Crystal record: Ti2AgAu3Ga2 (P4mm)

This crystal was built from TiAu2Al (P4/mmm) by replacing Al by Ga, then replacing 25% of the Au by Ag in an ordered pattern.

r2SCAN: meta-GGA DFT (our DFT code), gave the structure
HSE06: hybrid DFT (our DFT code), relaxed for itself
PBEsol: plane-wave DFT (our DFT code), relaxed for itself

Computing times, on virtual CPUs of a shared AMD EPYC server
Method | k-points | One run
r2SCAN (our DFT code) | 9×9×6 | 4 min on 1 CPU
r2SCAN (VASP) | 9×9×6 | not given
PBEsol (our DFT code) | 9×9×6 | 2.4 min on 1 CPU
TM (VASP) | 9×9×6 | not given
HSE06 (our DFT code) | 7×7×5 | 1.7 min on 12 CPUs
PBEsol+DMFT (w2dynamics) | 8×8×6 | not given
One run is the wall time to compute the 8-atom cell from scratch, at fixed geometry with those k-points, plus any analysis of its bands, orbitals and charges, which differs between methods. DMFT's k-points and times are for primitive cells, which can have fewer atoms, and one run covers its bands and all the iterations of its loop.

r2SCAN tends to overstate a metal's moments. HSE06 tends to make a metal's bands too wide and its moments too large, so a GGA is often nearer to measurement. The density of states is a broadened average over interpolated bands, and can be 20% or more from the value at the Fermi level itself. Bulk Ti2AgAu3Ga2 was computed with parallel spins. At its relaxed geometry under PBEsol, one antiparallel start ends within 15 meV per magnetic atom, so the true order is left open. That test may not hold for r2SCAN, which finds much larger moments.

The crystal is tetragonal (P4mm). Its primitive cell in POSCAR format:
Ti2AgAu3Ga2
1.0
3.035 3.035 0
-3.035 3.035 0
0 0 7.3411
Ga Ti Ag Au
2 2 1 3
Direct
0.5 0 0.0009
0 0.5 0.0009
0.5 0 0.4966
0 0.5 0.4966
0 0 0.7598
0.5 0.5 0.7487
0 0 0.2483
0.5 0.5 0.2483

Formation energy (eV/atom): r2SCAN gives −0.229, HSE06 gives −0.242, PBEsol gives −0.248
Spin moment per atom (μB): r2SCAN gives 0.27, HSE06 gives 0.30, PBEsol gives 0.19
Volume per atom (Å³): r2SCAN gives 16.91, HSE06 gives 17.04, PBEsol gives 16.49
Density of states within 0.4 eV of E_F (states/eV per atom): r2SCAN gives 0.51, HSE06 gives 0.40, PBEsol gives 0.69

It has no band gap in r2SCAN. It has none in HSE06 either. Dynamical mean-field theory (PBEsol+DMFT in w2dynamics; U = 3.7 eV and J = 0.57 eV on Ti d) describes the paramagnet at 600 K. Such results depend on U and J. The paramagnet is a Fermi liquid. It has a mass enhancement of 1.4 and no large unscreened d moment.

At 0 K, the machine-learned potential MACE-MPA-0 finds no imaginary vibration in a supercell of 32 atoms. Its r2SCAN energy of mixing from TiAu2Ga and TiAg2Ga in the P4/mmm structure is −9 meV/atom.